Relaxed structures: SrRuO3

In SrRuO3, every Ru atom was replaced by Ti, Nb or Sn. Each began in the structure of SrRuO3, and the atoms and the lattice relaxed within its symmetry.

SrRuO3 (P4/mbm), spin-polarized, unstable to distortion according to a learned potential, relaxed in PBEsol (GPAW):
{"group": "P4/mbm", "cell": {"a": 5.489, "c": 3.951}, "sites": [["O", "2a", 0, 0, 0], ["O", "4h", 0.2058, 0.7058, 0.5], ["Ru", "2b", 0, 0, 0.5], ["Sr", "2d", 0, 0.5, 0]]}

SrSnO3 (P4/mbm), unstable to distortion according to a learned potential, relaxed in PBEsol (GPAW):
{"group": "P4/mbm", "cell": {"a": 5.663, "c": 4.122}, "sites": [["O", "2a", 0, 0, 0], ["O", "4h", 0.1963, 0.6963, 0.5], ["Sn", "2b", 0, 0, 0.5], ["Sr", "2d", 0, 0.5, 0]]}

SrNbO3 (P4/mbm), held on the lattice of SrRuO3, relaxed in PBEsol (GPAW):
{"group": "P4/mbm", "cell": {"a": 5.489, "c": 3.951}, "sites": [["Nb", "2b", 0, 0, 0.5], ["O", "2a", 0, 0, 0], ["O", "4h", 0.2062, 0.7062, 0.5], ["Sr", "2d", 0, 0.5, 0]]}
